Relaxed structures: Hf5TaVC3

Hydrostatic pressure was applied to Hf5TaVC3. The atoms and the lattice relaxed at each pressure.

Hf5TaVC3 (P3m1), spin-polarized, unstable to distortion according to a learned potential, relaxed in vdW-DF2 (VASP):
{"group": "P3m1", "cell": {"a": 3.272, "c": 18.237}, "sites": [["C", "1a", 0, 0, 0.927], ["C", "1c", "2/3", "1/3", 0.0842], ["C", "1c", "2/3", "1/3", 0.3866], ["Hf", "1a", 0, 0, 0.1505], ["Hf", "1a", 0, 0, 0.3203], ["Hf", "1b", "1/3", "2/3", 0.0059], ["Hf", "1b", "1/3", "2/3", 0.4651], ["Hf", "1c", "2/3", "1/3", 0.705], ["Ta", "1c", "2/3", "1/3", 0.8647], ["V", "1a", 0, 0, 0.5906]]}

Hf5TaVC3 (P3m1), at 1.5 GPa, spin-polarized, relaxed in r2SCAN (VASP):
{"group": "P3m1", "cell": {"a": 3.199, "c": 17.932}, "sites": [["C", "1a", 0, 0, 0.9283], ["C", "1c", "2/3", "1/3", 0.0842], ["C", "1c", "2/3", "1/3", 0.3857], ["Hf", "1a", 0, 0, 0.1504], ["Hf", "1a", 0, 0, 0.3181], ["Hf", "1b", "1/3", "2/3", 0.0064], ["Hf", "1b", "1/3", "2/3", 0.4605], ["Hf", "1c", "2/3", "1/3", 0.7085], ["Ta", "1c", "2/3", "1/3", 0.8658], ["V", "1a", 0, 0, 0.5922]]}

Hf5TaVC3 (P3m1), at 1.5 GPa, spin-polarized, relaxed in PBEsol (VASP):
{"group": "P3m1", "cell": {"a": 3.166, "c": 17.721}, "sites": [["C", "1a", 0, 0, 0.9264], ["C", "1c", "2/3", "1/3", 0.0841], ["C", "1c", "2/3", "1/3", 0.3884], ["Hf", "1a", 0, 0, 0.1514], ["Hf", "1a", 0, 0, 0.32], ["Hf", "1b", "1/3", "2/3", 0.0053], ["Hf", "1b", "1/3", "2/3", 0.4649], ["Hf", "1c", "2/3", "1/3", 0.7049], ["Ta", "1c", "2/3", "1/3", 0.8628], ["V", "1a", 0, 0, 0.5918]]}

Hf5TaVC3 (P3m1), at 1.5 GPa, spin-polarized, relaxed in vdW-DF2 (VASP):
{"group": "P3m1", "cell": {"a": 3.258, "c": 18.17}, "sites": [["C", "1a", 0, 0, 0.9269], ["C", "1c", "2/3", "1/3", 0.0845], ["C", "1c", "2/3", "1/3", 0.3867], ["Hf", "1a", 0, 0, 0.1512], ["Hf", "1a", 0, 0, 0.32], ["Hf", "1b", "1/3", "2/3", 0.0059], ["Hf", "1b", "1/3", "2/3", 0.4653], ["Hf", "1c", "2/3", "1/3", 0.7048], ["Ta", "1c", "2/3", "1/3", 0.864], ["V", "1a", 0, 0, 0.5906]]}

Hf5TaVC3 (P3m1), at 3 GPa, spin-polarized, relaxed in r2SCAN (VASP):
{"group": "P3m1", "cell": {"a": 3.189, "c": 17.863}, "sites": [["C", "1a", 0, 0, 0.9281], ["C", "1c", "2/3", "1/3", 0.0845], ["C", "1c", "2/3", "1/3", 0.3858], ["Hf", "1a", 0, 0, 0.151], ["Hf", "1a", 0, 0, 0.3179], ["Hf", "1b", "1/3", "2/3", 0.0064], ["Hf", "1b", "1/3", "2/3", 0.4609], ["Hf", "1c", "2/3", "1/3", 0.7082], ["Ta", "1c", "2/3", "1/3", 0.8652], ["V", "1a", 0, 0, 0.592]]}

Hf5TaVC3 (P3m1), at 3 GPa, spin-polarized, relaxed in PBEsol (VASP):
{"group": "P3m1", "cell": {"a": 3.156, "c": 17.66}, "sites": [["C", "1a", 0, 0, 0.9263], ["C", "1c", "2/3", "1/3", 0.0844], ["C", "1c", "2/3", "1/3", 0.3884], ["Hf", "1a", 0, 0, 0.152], ["Hf", "1a", 0, 0, 0.3197], ["Hf", "1b", "1/3", "2/3", 0.0053], ["Hf", "1b", "1/3", "2/3", 0.4652], ["Hf", "1c", "2/3", "1/3", 0.7047], ["Ta", "1c", "2/3", "1/3", 0.8622], ["V", "1a", 0, 0, 0.5917]]}

Hf5TaVC3 (P3m1), at 3 GPa, spin-polarized, relaxed in vdW-DF2 (VASP):
{"group": "P3m1", "cell": {"a": 3.246, "c": 18.111}, "sites": [["C", "1a", 0, 0, 0.9268], ["C", "1c", "2/3", "1/3", 0.0848], ["C", "1c", "2/3", "1/3", 0.3868], ["Hf", "1a", 0, 0, 0.1518], ["Hf", "1a", 0, 0, 0.3198], ["Hf", "1b", "1/3", "2/3", 0.0059], ["Hf", "1b", "1/3", "2/3", 0.4655], ["Hf", "1c", "2/3", "1/3", 0.7047], ["Ta", "1c", "2/3", "1/3", 0.8633], ["V", "1a", 0, 0, 0.5906]]}

Hf5TaVC3 (P3m1), at 4.5 GPa, spin-polarized, relaxed in r2SCAN (VASP):
{"group": "P3m1", "cell": {"a": 3.179, "c": 17.798}, "sites": [["C", "1a", 0, 0, 0.928], ["C", "1c", "2/3", "1/3", 0.0847], ["C", "1c", "2/3", "1/3", 0.3859], ["Hf", "1a", 0, 0, 0.1515], ["Hf", "1a", 0, 0, 0.3178], ["Hf", "1b", "1/3", "2/3", 0.0064], ["Hf", "1b", "1/3", "2/3", 0.4613], ["Hf", "1c", "2/3", "1/3", 0.7079], ["Ta", "1c", "2/3", "1/3", 0.8646], ["V", "1a", 0, 0, 0.5919]]}

Hf5TaVC3 (P3m1), at 4.5 GPa, spin-polarized, relaxed in PBEsol (VASP):
{"group": "P3m1", "cell": {"a": 3.147, "c": 17.601}, "sites": [["C", "1a", 0, 0, 0.9262], ["C", "1c", "2/3", "1/3", 0.0846], ["C", "1c", "2/3", "1/3", 0.3885], ["Hf", "1a", 0, 0, 0.1525], ["Hf", "1a", 0, 0, 0.3195], ["Hf", "1b", "1/3", "2/3", 0.0053], ["Hf", "1b", "1/3", "2/3", 0.4654], ["Hf", "1c", "2/3", "1/3", 0.7046], ["Ta", "1c", "2/3", "1/3", 0.8618], ["V", "1a", 0, 0, 0.5917]]}

Hf5TaVC3 (P3m1), at 4.5 GPa, spin-polarized, relaxed in vdW-DF2 (VASP):
{"group": "P3m1", "cell": {"a": 3.234, "c": 18.053}, "sites": [["C", "1a", 0, 0, 0.9267], ["C", "1c", "2/3", "1/3", 0.085], ["C", "1c", "2/3", "1/3", 0.3869], ["Hf", "1a", 0, 0, 0.1524], ["Hf", "1a", 0, 0, 0.3195], ["Hf", "1b", "1/3", "2/3", 0.0059], ["Hf", "1b", "1/3", "2/3", 0.4657], ["Hf", "1c", "2/3", "1/3", 0.7046], ["Ta", "1c", "2/3", "1/3", 0.8627], ["V", "1a", 0, 0, 0.5905]]}
